Relaxed structures: FeTeS

The amount of Bi in FeTeS was varied, by putting it in place of one Te atom in cells of 24 and 12 atoms. In each cell the atoms and the lattice relaxed.

Bi substituting for Te in FeTeS (Pmn21), 12.5% Bi, spin-polarized, relaxed in PBE:
24
Lattice="0 4.8909 5.8564 0 -4.9351 5.8927 7.2761 -4.913 0.0182" pbc="T T T"
S 0.003 -0.172 2.143
Fe 5.45 -3.849 2.975
Fe 1.819 1.008 3.033
Te 0.001 -2.302 3.731
Te 3.637 -2.302 3.731
Te 0.002 2.589 3.706
S 1.819 -4.797 5.072
S 5.439 -4.767 5.08
S 1.819 0.142 5.092
S 5.475 0.146 5.062
Fe 3.659 -6.021 5.919
Fe 7.252 -5.948 5.906
Fe 7.255 -1.108 5.9
Fe 3.662 -1.035 5.888
Te 1.819 2.282 6.645
Te 5.473 -7.552 6.679
Bi 1.819 -2.689 6.677
Te 5.441 -2.639 6.661
S 3.635 -5.107 8.036
S 0.015 -0.186 7.987
S 3.623 -0.186 7.987
Fe 5.464 -3.871 8.849
Fe 1.819 1.047 8.811
Te 3.636 -2.346 9.599

Bi substituting for Te in FeTeS (Pmn21), 25% Bi, relaxed in PBE:
12
Lattice="-3.61 4.9678 -0.0402 -3.61 -4.9678 0.0402 3.61 -0.0491 5.8931" pbc="T T T"
Fe -3.645 -1.026 0.018
Fe -3.575 3.942 -0.022
Bi -1.805 -2.69 0.828
Te -1.805 2.32 0.767
S -3.612 -0.172 2.116
S 0.002 -0.172 2.116
Fe -1.805 1.07 2.929
Fe -1.805 -3.99 3.092
Te 0.013 2.607 3.721
Te -0.013 -2.36 3.762
S -1.805 0.137 5.036
S 1.805 0.089 5.102
